Relaxed structures: ZrTiSnSe6

Biaxial strain was applied to a sheet of ZrTiSnSe6 in its plane. Positive strain is tensile. Only the atoms relaxed in the strained cells.

A sheet of ZrTiSnSe6, relaxed in r2SCAN:
9
Lattice="3.7458 0 0 -1.8729 9.8152 0 0 0 16.2262" pbc="T T F"
Se 1.873 7.627 6.462
Se 1.873 1.214 6.71
Se 0 4.151 6.692
Zr 0 6.462 7.939
Sn 0 0.034 8.198
Ti 1.873 3.348 8.334
Se 1.873 5.473 9.641
Se 0 2.304 9.748
Se 0 8.647 9.69

A sheet of ZrTiSnSe6, -1.2% biaxial strain in its plane, relaxed in r2SCAN:
9
Lattice="3.7005 0 0 -1.8502 9.6979 0 0 0 16.2262" pbc="T T F"
Se 1.85 7.54 6.438
Se 1.85 1.196 6.693
Se 0 4.101 6.676
Zr 0 6.394 7.945
Sn 0 0.031 8.2
Ti 1.85 3.306 8.327
Se 1.85 5.409 9.658
Se 0 8.543 9.713
Se 0 2.272 9.765

A sheet of ZrTiSnSe6, -1.2% biaxial strain in its plane, relaxed in PBEsol:
9
Lattice="3.6507 0 0 -1.8253 9.5575 0 0 0 16.2262" pbc="T T F"
Se 1.825 7.432 6.398
Se 1.825 1.219 6.697
Se 0 3.999 6.683
Zr 0 6.287 7.905
Sn 0 0.024 8.199
Ti 1.825 3.275 8.368
Se 1.825 5.373 9.656
Se 0 8.374 9.712
Se 0 2.249 9.797

A sheet of ZrTiSnSe6, +1.2% biaxial strain in its plane, relaxed in r2SCAN:
9
Lattice="3.7904 0 0 -1.8952 9.9335 0 0 0 16.2262" pbc="T T F"
Se 1.895 7.712 6.486
Se 1.895 1.233 6.726
Se 0 4.204 6.709
Zr 0 6.532 7.936
Sn 0 0.036 8.194
Ti 1.895 3.391 8.341
Se 1.895 5.536 9.626
Se 0 2.334 9.73
Se 0 8.756 9.668

A sheet of ZrTiSnSe6, +1.2% biaxial strain in its plane, relaxed in PBEsol:
9
Lattice="3.7394 0 0 -1.8697 9.7896 0 0 0 16.2262" pbc="T T F"
Se 1.87 7.6 6.446
Se 1.87 1.263 6.736
Se 0 4.098 6.716
Zr 0 6.42 7.895
Sn 0 0.025 8.19
Ti 1.87 3.36 8.386
Se 1.87 5.501 9.624
Se 0 8.58 9.661
Se 0 2.312 9.761

A sheet of ZrTiSnSe6, +2.4% biaxial strain in its plane, relaxed in r2SCAN:
9
Lattice="3.8353 0 0 -1.9177 10.0513 0 0 0 16.2262" pbc="T T F"
Se 1.918 7.796 6.511
Se 1.918 1.25 6.742
Se 0 4.258 6.724
Zr 0 6.603 7.932
Sn 0 0.039 8.193
Ti 1.918 3.435 8.346
Se 1.918 5.596 9.609
Se 0 8.862 9.646
Se 0 2.366 9.71

A sheet of ZrTiSnSe6, +2.4% biaxial strain in its plane, relaxed in PBEsol:
9
Lattice="3.7837 0 0 -1.8919 9.9057 0 0 0 16.2262" pbc="T T F"
Se 1.892 7.682 6.471
Se 0 4.151 6.732
Se 1.892 1.283 6.755
Zr 0 6.488 7.893
Sn 0 0.025 8.184
Ti 1.892 3.402 8.393
Se 1.892 5.563 9.609
Se 0 8.684 9.637
Se 0 2.345 9.74
